Relaxed structures: PbSnTe2

In PbSnTe2, one Te atom in 16 (next to 2 Pb and 4 Sn) was replaced by Se, Sb or Bi. All runs used one cell of 32 atoms, in which the atoms and the lattice relaxed.

Se substituting for Te (next to 2 Pb and 4 Sn) in PbSnTe2 (P4/mmm), 1 in 16, relaxed in PBEsol (VASP):
{"group": "I4/mmm", "cell": {"a": 12.708, "c": 12.701}, "sites": [["Pb", "4d", 0, 0.5, 0.25], ["Pb", "4e", 0, 0, 0.2572], ["Pb", "8f", 0.25, 0.25, 0.25], ["Se", "2b", 0, 0, 0.5], ["Sn", "8i", 0, 0.2499, 0], ["Sn", "8j", 0, 0.2436, 0.5], ["Te", "2a", 0, 0, 0], ["Te", "4c", 0, 0.5, 0], ["Te", "8h", 0.2499, 0.2499, 0.5], ["Te", "16n", 0, 0.2499, 0.25]]}

Sb substituting for Te (next to 2 Pb and 4 Sn) in PbSnTe2 (P4/mmm), 1 in 16, relaxed in PBEsol (VASP):
{"group": "I4/mmm", "cell": {"a": 12.703, "c": 12.724}, "sites": [["Pb", "4d", 0, 0.5, 0.25], ["Pb", "4e", 0, 0, 0.2455], ["Pb", "8f", 0.25, 0.25, 0.25], ["Sb", "2a", 0, 0, 0], ["Sn", "8i", 0, 0.2441, 0], ["Sn", "8j", 0, 0.2497, 0.5], ["Te", "2b", 0, 0, 0.5], ["Te", "4c", 0, 0.5, 0], ["Te", "8h", 0.25, 0.25, 0.5], ["Te", "16n", 0, 0.2501, 0.2502]]}

Bi substituting for Te (next to 2 Pb and 4 Sn) in PbSnTe2 (P4/mmm), 1 in 16, relaxed in PBEsol (VASP):
{"group": "I4/mmm", "cell": {"a": 12.72, "c": 12.748}, "sites": [["Bi", "2a", 0, 0, 0], ["Pb", "4d", 0, 0.5, 0.25], ["Pb", "4e", 0, 0, 0.2486], ["Pb", "8f", 0.25, 0.25, 0.25], ["Sn", "8i", 0, 0.248, 0], ["Sn", "8j", 0, 0.2493, 0.5], ["Te", "2b", 0, 0, 0.5], ["Te", "4c", 0, 0.5, 0], ["Te", "8h", 0.2497, 0.2497, 0.5], ["Te", "16n", 0, 0.2503, 0.2504]]}
